Relaxed structures: NbNi

In NbNi, a fraction x of the Nb atoms was replaced by V. Every composition used one cell of 8 atoms with 4 of these sites, and the atoms and the lattice relaxed.

NbNi (P4/nmm), relaxed in MS-PBEl (VASP):
{"group": "P4/nmm", "origin": 2, "cell": {"a": 3.151, "c": 5.765}, "sites": [["Nb", "2c", 0.25, 0.25, 0.1606], ["Ni", "2c", 0.25, 0.25, 0.6144]]}

NbNi (P4/nmm), relaxed in HSE03 (our DFT code):
{"group": "P4/nmm", "origin": 2, "cell": {"a": 3.15, "c": 5.759}, "sites": [["Nb", "2c", 0.25, 0.25, 0.8389], ["Ni", "2c", 0.25, 0.25, 0.3829]]}

Nb3VNi4 (I4mm), relaxed in PBEsol (our DFT code):
{"group": "I4mm", "cell": {"a": 4.377, "c": 11.3}, "sites": [["Nb", "2a", 0, 0, 0.3316], ["Nb", "4b", 0, 0.5, 0.174], ["Ni", "2a", 0, 0, 0.0529], ["Ni", "2a", 0, 0, 0.5594], ["Ni", "4b", 0, 0.5, 0.4392], ["V", "2a", 0, 0, 0.8295]]}

Nb3VNi4 (I4mm), relaxed in HSE06 (our DFT code):
{"group": "I4mm", "cell": {"a": 4.379, "c": 11.379}, "sites": [["Nb", "2a", 0, 0, 0.3333], ["Nb", "4b", 0, 0.5, 0.1737], ["Ni", "2a", 0, 0, 0.0542], ["Ni", "2a", 0, 0, 0.56], ["Ni", "4b", 0, 0.5, 0.4383], ["V", "2a", 0, 0, 0.8285]]}

NbVNi2 (Imma), relaxed in PBEsol (our DFT code):
{"group": "Imma", "cell": {"a": 4.306, "b": 4.32, "c": 11.114}, "sites": [["Nb", "4e", 0, 0.25, 0.8276], ["Ni", "4e", 0, 0.25, 0.063], ["Ni", "4e", 0, 0.25, 0.5567], ["V", "4e", 0, 0.25, 0.3248]]}

NbVNi2 (Imma), relaxed in MS-PBEl (VASP):
{"group": "Imma", "cell": {"a": 4.324, "b": 4.341, "c": 11.186}, "sites": [["Nb", "4e", 0, 0.25, 0.8282], ["Ni", "4e", 0, 0.25, 0.0627], ["Ni", "4e", 0, 0.25, 0.5569], ["V", "4e", 0, 0.25, 0.3251]]}

NbVNi2 (Imma), relaxed in r2SCAN+rVV10 (our DFT code):
{"group": "Imma", "cell": {"a": 4.308, "b": 4.326, "c": 11.175}, "sites": [["Nb", "4e", 0, 0.25, 0.8283], ["Ni", "4e", 0, 0.25, 0.063], ["Ni", "4e", 0, 0.25, 0.5566], ["V", "4e", 0, 0.25, 0.325]]}

NbVNi2 (Imma), relaxed in HSE06 (our DFT code):
{"group": "Imma", "cell": {"a": 4.293, "b": 4.314, "c": 11.229}, "sites": [["Nb", "4e", 0, 0.25, 0.8291], ["Ni", "4e", 0, 0.25, 0.0636], ["Ni", "4e", 0, 0.25, 0.5583], ["V", "4e", 0, 0.25, 0.3235]]}

NbVNi2 (Imma), relaxed in HSE03 (our DFT code):
{"group": "Imma", "cell": {"a": 4.299, "b": 4.32, "c": 11.225}, "sites": [["Nb", "4e", 0, 0.25, 0.329], ["Ni", "4e", 0, 0.25, 0.0582], ["Ni", "4e", 0, 0.25, 0.5636], ["V", "4e", 0, 0.25, 0.8236]]}

NbV3Ni4 (I4mm), relaxed in PBEsol (our DFT code):
{"group": "I4mm", "cell": {"a": 4.235, "c": 10.963}, "sites": [["Nb", "2a", 0, 0, 0.677], ["Ni", "2a", 0, 0, 0.4329], ["Ni", "2a", 0, 0, 0.9387], ["Ni", "4b", 0, 0.5, 0.0586], ["V", "2a", 0, 0, 0.1801], ["V", "4b", 0, 0.5, 0.3271]]}

NbV3Ni4 (I4mm), relaxed in HSE06 (our DFT code):
{"group": "I4mm", "cell": {"a": 4.223, "c": 11.067}, "sites": [["Nb", "2a", 0, 0, 0.6759], ["Ni", "2a", 0, 0, 0.4321], ["Ni", "2a", 0, 0, 0.9367], ["Ni", "4b", 0, 0.5, 0.0596], ["V", "2a", 0, 0, 0.1816], ["V", "4b", 0, 0.5, 0.3272]]}

VNi (P4/nmm), relaxed in MS-PBEl (VASP):
{"group": "P4/nmm", "origin": 2, "cell": {"a": 2.95, "c": 5.45}, "sites": [["Ni", "2c", 0.25, 0.25, 0.3734], ["V", "2c", 0.25, 0.25, 0.8547]]}

VNi (P4/nmm), relaxed in HSE03 (our DFT code):
{"group": "P4/nmm", "origin": 2, "cell": {"a": 2.928, "c": 5.456}, "sites": [["Ni", "2c", 0.25, 0.25, 0.6298], ["V", "2c", 0.25, 0.25, 0.1438]]}
